Crystal record: LaAg5F8 (I-4m2)

The starting structure is a calculated one from the Alexandria database (agm006090768).

How was it computed?
r2SCAN: meta-GGA DFT (our DFT code), gave the structure
PBEsol: plane-wave DFT (our DFT code), relaxed for itself
PET-MAD-S 1.6: machine-learned potential, relaxed for itself

Computing times, on virtual CPUs of a shared AMD EPYC server
Method | k-points | One run
r2SCAN (our DFT code) | 5×5×5 | 1.7 min on 1 CPU
r2SCAN (GPAW) | 5×5×5 | not given
PBEsol (our DFT code) | 5×5×5 | 66 s on 1 CPU
r2SCAN+SOC (our DFT code) | 5×5×5 | 2.2 min on 6 CPUs
HSE06 (VASP) | 2×2×2 | not given
PET-MAD-S 1.6 | n/a | under 1 s on 1 CPU
One run is the wall time to compute the 14-atom cell from scratch, at fixed geometry with those k-points, plus any analysis of its bands, orbitals and charges, which differs between methods. Semilocal runs correct the energies, forces and stresses of HSE06 (VASP) for a coarse k-mesh, and a single run's time leaves them out.

What does the calculation predict?
Method | Formation energy (eV/atom) | Bulk modulus (GPa) | Shear modulus (GPa)
r2SCAN | −2.075 | n/a | n/a
PBEsol | −1.774 | 73 | 10
PET-MAD-S 1.6 | −2.084 | 69 | 8

MS-B86bl in the program VASP has no result, as it failed a test of convergence.

What is known of its stability?
At 0 K, PBEsol finds no imaginary vibration at the zone centre, though PET-MAD-S 1.6 finds a vibration that is very soft or unstable.

Where are the atoms?
data_LaAg5F8
_symmetry_space_group_name_H-M 'I-4m2'
_symmetry_Int_Tables_number 119
_cell_length_a 7.571
_cell_length_b 7.571
_cell_length_c 7.461
_cell_angle_alpha 90
_cell_angle_beta 90
_cell_angle_gamma 90
loop_
_atom_site_label
_atom_site_fract_x
_atom_site_fract_y
_atom_site_fract_z
F1 0.2013 0 0.3506
F2 0 0.3133 0.0199
Ag1 0 0 0
Ag2 0 0.2474 0.3274
La1 0.5 0 0.25

La has 8 F at 2.38 to 2.46 Å.